Computed properties of Zr2RhNi6 (C2/m)

The starting structure is a calculated one, made by putting other elements into a structure from the Materials Project or the Crystallography Open Database and relaxing it with the learned potential PET-OMat.

How was it computed?
Structure relaxed by r2SCAN in the program VASP. Relaxed separately: the machine-learned potential SevenNet-l3i5.

Computing times, on virtual CPUs of a shared Intel Xeon server
Method | k-points | One run
r2SCAN (VASP) | 8×8×5 | 2.9 min on 12 CPUs
SevenNet-l3i5 | n/a | under 1 s on 1 CPU
One run is the wall time to compute the 9-atom cell from scratch, at fixed geometry with those k-points, plus any analysis of its bands, orbitals and charges, which differs between methods.

The properties listed below are for a state with no moment on Ni. The density of states is a broadened average over interpolated bands, and can be 20% or more from the value at the Fermi level itself.

Where are the atoms?
The crystal is monoclinic (C2/m). Its primitive cell in extended XYZ format, in Å:
9
Lattice="2.3139 -4.2387 -0.015 2.3139 4.2387 -0.015 -1.7371 0 6.0566" pbc="T T T"
Ni 1.157 2.119 -0.007
Ni 1.157 -2.119 -0.007
Ni 2.317 -2.8 2.08
Ni 0.573 2.8 3.947
Ni 0.573 -2.8 3.947
Ni 2.317 2.8 2.08
Zr 0.531 0 4.37
Zr 2.36 0 1.657
Rh 0 0 0

What is known of its stability?
At 0 K, PBEsol in the program VASP finds no imaginary vibration at the zone centre.

What does the calculation predict?
Property | r2SCAN | SevenNet-l3i5
Formation energy (eV/atom) | −0.420 | −0.418
Volume per atom (Å³) | 13.18 | 13.59
Bulk modulus (GPa) | n/a | 173
Density of states at E_F (states/eV per atom) | 0.93 | n/a
Highest phonon at Γ (cm⁻¹) | n/a | 351

It has no band gap in r2SCAN, and the states at the Fermi level are mainly Ni d.